Tetragonal RuIrNiAl3 from first principles

The starting structure is that of RuAl (Pm-3m), with 1/3 of the Ru replaced by Ir and 1/3 of the Ru replaced by Ni in one ordered arrangement.

We optimised the atoms and lattice with plane-wave PBE in VASP, keeping the symmetry. For comparison we relaxed it with the machine-learned potential MACE-MPA-0.

Computing times, on virtual CPUs of a shared server
Method | k-points | One run
PBE (VASP) | 14×14×5 | 91 s on 1 CPU
SCAN (VASP) | 14×14×5 | 6.5 min on 1 CPU
MACE-MPA-0 | n/a | under 1 s on 1 CPU
One run is the wall time to compute the 6-atom cell from scratch, at fixed geometry with those k-points, plus any analysis of its bands, orbitals and charges, which differs between methods.

The properties listed below are for a state with no moment on Ni. The plasma energy is the unscreened one, from the bands' slopes on the Fermi surface, which was sampled on a fine grid of its own, and not on the k-mesh. It is not the plasmon's energy, which is shifted by transitions between bands. Among metals that have been measured, Drude fits to optical data mostly come within 10% of such values for simple and noble metals. They are up to about 40% lower for transition metals and their compounds, and lower still for strongly correlated ones. The mean over directions is a root mean square. Spin-orbit coupling can matter with Ir: in tests on metals with 5d elements, it lowered the plasma energy by 5% typically and 17% at most. The product ρλ of resistivity and mean free path follows from the Fermi surface alone, which was sampled on a fine grid of its own, and not on the k-mesh. It assumes one mean free path λ for all electrons, and gives neither ρ nor λ by itself. The smaller it is, the less resistivity a thin film's or wire's surfaces add. As a guide to real films it is rough: among metals that have been measured, fits to resistivity against thickness match it for some, and are larger for most, at times tenfold. The mean over directions is a harmonic one, and can be far from the value in any one direction: here the values in the basal plane and along c differ by a factor of up to 2.0. Spin-orbit coupling can matter with Ir: in tests on W and Pt, it raised ρλ by 10 to 25%.

Method | Formation energy (eV/atom) | Volume per atom (Å³) | Drude plasma energy (mean over directions), in eV | Resistivity times mean free path, ρλ (mean over directions), in 10⁻¹⁶ Ω m²
PBE | −0.786 | 13.15 | 4.50 | 15.4
MACE-MPA-0 | −0.783 | 13.13 | n/a | n/a

It has no band gap in PBE, and the states at the Fermi level are mainly Ru d and Ni d.

At 0 K, MACE-MPA-0 finds no imaginary vibration in a supercell of 24 atoms.

The crystal is tetragonal (P4mm). Its primitive cell in extended XYZ format, in Å:
6
Lattice="3.0054 0 0 0 3.0054 0 0 0 8.7329" pbc="T T T"
Al 0 0 8.653
Al 0 0 2.977
Al 0 0 5.839
Ni 1.503 1.503 7.277
Ru 1.503 1.503 4.43
Ir 1.503 1.503 1.389